Crystal record: Cr3Co (Cmcm)

This crystal was built from Cr3Ru (Cmcm) by replacing Ru by Co.

How was it computed?
Structure relaxed by PBEsol in the program VASP. Relaxed separately: the machine-learned potential PET-OMat-S.

Computing times, on virtual CPUs of a shared AMD EPYC server
Method | k-points | One run
PBEsol (VASP) | 8×8×9 | not given
r2SCAN (VASP) | 8×8×9 | not given
PET-OMat-S | n/a | under 1 s on 1 CPU
PBEsol+DMFT (w2dynamics) | 8×8×8 | 20 min on 8 CPUs
One run is the wall time to compute the 8-atom cell from scratch, at fixed geometry with those k-points, plus any analysis of its bands, orbitals and charges, which differs between methods. DMFT's k-points and times are for primitive cells, which can have fewer atoms, and one run covers its bands and all the iterations of its loop.

Bulk Cr3Co was computed with parallel spins. At its relaxed geometry under PBEsol, one antiparallel start ends about 75 meV per magnetic atom higher, and no other order was tried.

Where are the atoms?
The crystal is orthorhombic (Cmcm). Its primitive cell in extended XYZ format, in Å:
8
Lattice="2.7951 -3.9875 0 2.7951 3.9875 0 0 0 3.9796" pbc="T T T"
Cr 2.795 -2.948 2.985
Cr 2.795 2.948 0.995
Cr 1.373 -0.971 2.985
Cr 4.217 0.971 0.995
Cr 1.373 0.971 0.995
Cr 4.217 -0.971 2.985
Co 2.795 0.986 2.985
Co 2.795 -0.986 0.995

What is known of its stability?
At 0 K, PET-OMat-S finds no imaginary vibration in a supercell of 64 atoms. In PBEsol it is unstable against its elements.

What does the calculation predict?
Property | Method and value
Formation energy (eV/atom) | PET-OMat-S gives 0.122
Volume per atom (Å³) | PET-OMat-S gives 11.45
Bulk modulus (GPa) | PET-OMat-S gives 154

Dynamical mean-field theory (PBEsol+DMFT in w2dynamics; U = 7.3 eV and J = 0.88 eV on Co d; U = 4.5 eV and J = 0.7 eV on Cr d) describes the paramagnet at 600 K. Such results depend on U and J. The paramagnet is a metal whose quasiparticles are damped, so its mass enhancement is rough. It has a mass enhancement of 2.1 and unscreened d moments of up to 0.9 μB.